Relaxed structures: Y2ScAlN4

In Y2ScAlN4, a fraction x of the Y atoms was replaced by In. Every composition used one cell of 8 atoms with 2 of these sites, and the atoms and the lattice relaxed.

In2ScAlN4 (P2/m), relaxed in PBE (VASP):
{"group": "P2/m", "cell": {"a": 5.528, "b": 3.204, "c": 5.536, "beta": 109.4}, "sites": [["Al", "1a", 0, 0, 0], ["In", "1e", 0.5, 0.5, 0], ["In", "1g", 0.5, 0, 0.5], ["N", "2m", 0.2297, 0, 0.7534], ["N", "2n", 0.2248, 0.5, 0.2289], ["Sc", "1f", 0, 0.5, 0.5]]}
